Relaxed structures: ScSb

In ScSb, every Sb atom was replaced by N, As or Bi. Each began in the structure of ScSb, and the atoms and the lattice relaxed within its symmetry.

ScSb (Fm-3m), relaxed in revTPSS (VASP):
{"group": "Fm-3m", "cell": {"a": 5.84}, "sites": [["Sb", "4b", 0, 0, 0.5], ["Sc", "4a", 0, 0, 0]]}

ScBi (Fm-3m), relaxed in PBEsol (VASP):
{"group": "Fm-3m", "cell": {"a": 5.941}, "sites": [["Bi", "4b", 0, 0, 0.5], ["Sc", "4a", 0, 0, 0]]}

ScBi (Fm-3m), relaxed in revTPSS (VASP):
{"group": "Fm-3m", "cell": {"a": 5.973}, "sites": [["Bi", "4b", 0, 0, 0.5], ["Sc", "4a", 0, 0, 0]]}

ScBi (Fm-3m), held on the lattice of ScSb, relaxed in PBEsol (VASP):
{"group": "Fm-3m", "cell": {"a": 5.809}, "sites": [["Bi", "4b", 0, 0, 0.5], ["Sc", "4a", 0, 0, 0]]}
